Relaxed structures: Sr2IrGa2

Films of Sr2IrGa2 with (010) faces were cut to different thicknesses. Each has the bulk's composition, and bare surfaces. Indices refer to the conventional cell of the ordered crystal (C2/m). The in-plane lattice was held at the bulk's, and all atoms relaxed.

The (010) surface of Sr2IrGa2 (C2/m), 4.3 Å film, relaxed in PBEsol:
20
Lattice="11.1264 0 0 -5.2038 10.2727 0 0 0 15.1721" pbc="T T F"
Sr -0.963 3.985 5.575
Sr 6.886 6.287 5.575
Sr 2.725 1.295 6.619
Sr 3.197 8.978 6.619
Ga 10.569 1.094 6.67
Ga -4.646 9.179 6.67
Ga 6.221 1.052 6.943
Ga -0.298 9.221 6.943
Ir 8.392 2.055 7.21
Ir -2.47 8.218 7.21
Ir 0.132 3.082 7.962
Ir 5.79 7.191 7.962
Ga 2.303 4.085 8.229
Ga 3.619 6.188 8.229
Ga -2.045 4.043 8.502
Ga 7.967 6.23 8.502
Sr 5.799 3.842 8.553
Sr 0.123 6.431 8.553
Sr 9.488 1.151 9.597
Sr -3.565 9.122 9.597

The (010) surface of Sr2IrGa2 (C2/m), 6.5 Å film, relaxed in PBEsol:
30
Lattice="11.1264 0 0 -5.2038 10.2727 0 0 0 17.3442" pbc="T T F"
Ga 6.736 0.477 6.103
Ga -0.813 9.796 6.103
Sr 6.696 4.947 6.44
Sr -0.774 5.326 6.44
Ir 8.243 2.325 6.589
Sr 2.784 2.935 6.588
Sr 3.138 7.338 6.588
Ir -2.321 7.948 6.589
Ga -0.474 2.132 6.687
Ga 6.397 8.14 6.687
Sr 9.158 0.172 8.672
Sr 5.919 1.985 8.672
Ir 0.677 2.891 8.672
Ga 8.863 3.428 8.672
Ga 4.29 5.021 8.672
Ga 1.633 5.252 8.672
Ga -2.94 6.845 8.672
Ir 5.245 7.382 8.672
Sr 0.004 8.287 8.672
Sr -3.235 10.1 8.672
Ga -0.474 2.132 10.657
Ga 6.397 8.14 10.657
Ir 8.243 2.325 10.755
Sr 2.784 2.935 10.756
Sr 3.138 7.338 10.756
Ir -2.321 7.948 10.755
Sr 6.696 4.947 10.904
Sr -0.774 5.326 10.904
Ga 6.736 0.477 11.241
Ga -0.813 9.796 11.241

The (010) surface of Sr2IrGa2 (C2/m), 6.5 Å film, relaxed in r2SCAN:
30
Lattice="11.2281 -0.0657 0 -5.312 10.4434 0 0 0 17.3442" pbc="T T F"
Ga 6.779 0.453 6.093
Ga -0.863 9.925 6.093
Sr 6.729 4.936 6.42
Sr -0.813 5.442 6.42
Sr 2.786 2.95 6.545
Sr 3.131 7.428 6.545
Ir 8.298 2.299 6.578
Ir -2.382 8.079 6.578
Ga -0.517 2.256 6.715
Ga 6.433 8.121 6.715
Sr 9.256 0.135 8.672
Sr 5.927 1.951 8.672
Ir 0.711 2.906 8.672
Ga 8.85 3.405 8.672
Ga 4.3 5.078 8.672
Ga 1.616 5.3 8.672
Ga -2.934 6.972 8.672
Ir 5.205 7.472 8.672
Sr -0.011 8.427 8.672
Sr -3.34 10.243 8.672
Ga -0.517 2.256 10.629
Ga 6.433 8.121 10.629
Ir 8.298 2.299 10.766
Sr 2.786 2.95 10.8
Sr 3.131 7.428 10.8
Ir -2.382 8.079 10.766
Sr 6.729 4.936 10.924
Sr -0.813 5.442 10.924
Ga 6.779 0.453 11.251
Ga -0.863 9.925 11.251

The (010) surface of Sr2IrGa2 (C2/m), 8.7 Å film, relaxed in PBEsol:
40
Lattice="11.1264 0 0 -5.2038 10.2727 0 0 0 19.5163" pbc="T T F"
Ga 6.756 0.45 6.197
Ga -0.834 9.823 6.197
Sr 2.755 2.843 6.404
Sr 3.168 7.43 6.404
Ga -0.493 1.841 6.459
Ga 6.416 8.432 6.459
Sr 6.783 5.081 6.551
Sr -0.86 5.192 6.551
Ir 8.262 2.261 6.773
Ir -2.339 8.012 6.773
Ga 1.679 5.149 8.348
Ga 4.244 5.124 8.348
Ir 0.374 2.996 8.448
Ir 5.549 7.277 8.448
Sr 9.201 0.01 8.669
Sr -3.278 10.262 8.669
Sr 5.917 1.993 8.843
Sr 0.006 8.28 8.843
Ga 8.868 3.238 8.91
Ga -2.945 7.034 8.91
Ga -0.343 1.898 10.607
Ga 6.266 8.375 10.607
Sr 2.608 3.143 10.674
Sr 3.315 7.129 10.674
Sr -0.676 5.126 10.848
Sr 6.599 5.147 10.848
Ir 8.151 2.141 11.068
Ir -2.228 8.132 11.068
Ga 4.28 0.013 11.169
Ga 1.642 10.26 11.169
Ir 0.262 2.875 12.743
Ir 5.66 7.397 12.743
Sr 1.741 0.055 12.965
Sr 4.181 10.217 12.965
Sr 5.77 2.294 13.112
Ga 9.017 3.296 13.057
Ga -3.095 6.977 13.057
Sr 0.153 7.979 13.112
Ga 1.768 4.686 13.32
Ga 4.155 5.586 13.32

The (010) surface of Sr2IrGa2 (C2/m), 8.7 Å film, relaxed in r2SCAN:
40
Lattice="11.2281 -0.0657 0 -5.312 10.4434 0 0 0 19.5163" pbc="T T F"
Ga 6.796 0.403 6.203
Ga -0.88 9.975 6.203
Ga -0.557 2.08 6.406
Sr 2.761 2.864 6.362
Sr 3.155 7.513 6.362
Ga 6.473 8.298 6.406
Sr 6.807 4.996 6.527
Sr -0.891 5.381 6.527
Ir 8.294 2.224 6.766
Ir -2.378 8.154 6.766
Ga 1.659 5.208 8.296
Ga 4.258 5.17 8.296
Ir 0.369 3.032 8.442
Ir 5.547 7.346 8.442
Sr 9.314 -0.024 8.641
Sr -3.397 10.401 8.641
Sr 5.947 1.957 8.878
Ga 8.933 3.179 8.896
Ga -3.016 7.198 8.896
Sr -0.031 8.421 8.878
Ga -0.36 1.977 10.62
Sr 2.625 3.199 10.638
Sr 3.291 7.179 10.638
Ga 6.277 8.401 10.62
Sr -0.741 5.18 10.875
Sr 6.658 5.198 10.875
Ir 8.203 2.124 11.075
Ir -2.287 8.254 11.075
Ga 4.315 -0.014 11.221
Ga 1.602 10.391 11.221
Ir 0.278 2.932 12.751
Ir 5.638 7.445 12.751
Sr 1.765 0.16 12.989
Sr 4.151 10.218 12.989
Ga 9.129 3.076 13.11
Ga -3.213 7.301 13.11
Sr 5.811 2.292 13.154
Sr 0.105 8.086 13.154
Ga 1.776 4.753 13.313
Ga 4.14 5.624 13.313
